Computed properties of MgSc2Ti (P4/mmm)

This crystal was built from MgSc2Zr (P4/mmm) by replacing Zr by Ti.

Our DFT code relaxed the cell in r2SCAN, with our DFT code's soft PAW datasets, plane waves to 500 eV, Gaussian smearing of 0.1 eV. A copy was also relaxed with the hybrid HSE06 (our DFT code), PBEsol (our DFT code) and the machine-learned potential MACE-MPA-0.

Computing times, on virtual CPUs of a shared AMD EPYC server
Method | k-points | One run
r2SCAN (our DFT code) | 11×11×4 | 25 s on 1 CPU
r2SCAN (VASP) | 11×11×4 | not given
PBEsol (our DFT code) | 11×11×4 | 22 s on 1 CPU
SCAN (VASP) | 11×11×4 | not given
HSE06 (our DFT code) | 9×9×3 | 29 s on 2 CPUs
MACE-MPA-0 | n/a | under 1 s on 1 CPU
PBEsol+DMFT (w2dynamics) | 14×14×6 | not given
One run is the wall time to compute the 4-atom cell from scratch, at fixed geometry with those k-points, plus any analysis of its bands, orbitals and charges, which differs between methods. DMFT's k-points and times are for primitive cells, which can have fewer atoms, and one run covers its bands and all the iterations of its loop.

A machine-learned potential finds that this structure, once disturbed, distorts and gains at least 35 meV per atom. The Fermi velocity is from interpolated bands, which at times puts it 10 to 20% too low. HSE06 tends to make a metal's bands too wide and its moments too large, so a GGA is often nearer to measurement. The density of states is a broadened average over interpolated bands, and can be 20% or more from the value at the Fermi level itself.

The crystal is tetragonal (P4/mmm). Its primitive cell in POSCAR format:
MgSc2Ti
1.0
3.211 0 0
0 3.211 0
0 0 8.5694
Mg Sc Ti
1 2 1
Direct
0.5 0.5 0
0 0 0.2686
0 0 0.7314
0.5 0.5 0.5

Property | r2SCAN | HSE06 | PBEsol | MACE-MPA-0
Formation energy (eV/atom) | 0.004 | 0.004 | 0.007 | 0.002
Volume per atom (Å³) | 22.09 | 22.18 | 21.30 | 22.03
Bulk modulus (GPa) | n/a | 61 | 61 | 57
Density of states at E_F (states/eV per atom) | 0.86 | 0.55 | 1.07 | n/a
Shear modulus (GPa) | n/a | n/a | 35 | 33
Debye temperature from elasticity (K) | n/a | n/a | 395 | 390
Highest phonon at Γ (cm⁻¹) | 264 | 265 | 259 | 217
Mean Fermi velocity (10⁵ m/s) | 2.3 | 3.1 | 1.9 | n/a

It has no band gap in r2SCAN, and the states at the Fermi level are mainly Sc d and Ti d. It has none in HSE06 either. Dynamical mean-field theory (PBEsol+DMFT in w2dynamics; U = 3.7 eV and J = 0.57 eV on Ti d) describes the paramagnet at 600 K. Such results depend on U and J. The paramagnet is a Fermi liquid. It has a mass enhancement of 1.1 and no large unscreened d moment.

At 0 K, r2SCAN finds no imaginary vibration at the zone centre.